Relaxed structures: TiWO5

Biaxial strain was applied to TiWO5 in the (010) plane. Positive strain is tensile. Indices refer to the conventional cell of the ordered crystal (Amm2). The atoms and the rest of the lattice relaxed, so that the only stress is the imposed one.

TiWO5 (Amm2), -1.2% biaxial strain in the (010) plane, relaxed in PBE (VASP):
{"group": "Amm2", "cell": {"a": 3.742, "b": 3.849, "c": 12.69}, "sites": [["O", "2a", 0, 0, 0.0072], ["O", "2a", 0, 0, 0.309], ["O", "2a", 0, 0, 0.6707], ["O", "2b", 0.5, 0, 0.1543], ["O", "2b", 0.5, 0, 0.852], ["Ti", "2a", 0, 0, 0.8559], ["W", "2a", 0, 0, 0.151]]}

TiWO5 (Amm2), +1.2% biaxial strain in the (010) plane, relaxed in PBE (VASP):
{"group": "Amm2", "cell": {"a": 3.832, "b": 3.801, "c": 12.999}, "sites": [["O", "2a", 0, 0, 0.3285], ["O", "2a", 0, 0, 0.6944], ["O", "2a", 0, 0, 0.9919], ["O", "2b", 0.5, 0, 0.1423], ["O", "2b", 0.5, 0, 0.8483], ["Ti", "2a", 0, 0, 0.143], ["W", "2a", 0, 0, 0.8516]]}

TiWO5 (Amm2), +2.4% biaxial strain in the (010) plane, relaxed in PBE (VASP):
{"group": "Amm2", "cell": {"a": 3.878, "b": 3.778, "c": 13.153}, "sites": [["O", "2a", 0, 0, 0.3284], ["O", "2a", 0, 0, 0.6956], ["O", "2a", 0, 0, 0.9914], ["O", "2b", 0.5, 0, 0.1404], ["O", "2b", 0.5, 0, 0.8494], ["Ti", "2a", 0, 0, 0.1422], ["W", "2a", 0, 0, 0.8527]]}

TiWO5 (Amm2), +2.4% biaxial strain in the (010) plane, other dimensions held, relaxed in PBE (VASP) (doubtful):
{"group": "Amm2", "cell": {"a": 3.878, "b": 3.825, "c": 13.153}, "sites": [["O", "2a", 0, 0, 0.1704], ["O", "2a", 0, 0, 0.5089], ["O", "2a", 0, 0, 0.8046], ["O", "2b", 0.5, 0, 0.3587], ["O", "2b", 0.5, 0, 0.6513], ["Ti", "2a", 0, 0, 0.3579], ["W", "2a", 0, 0, 0.6481]]}
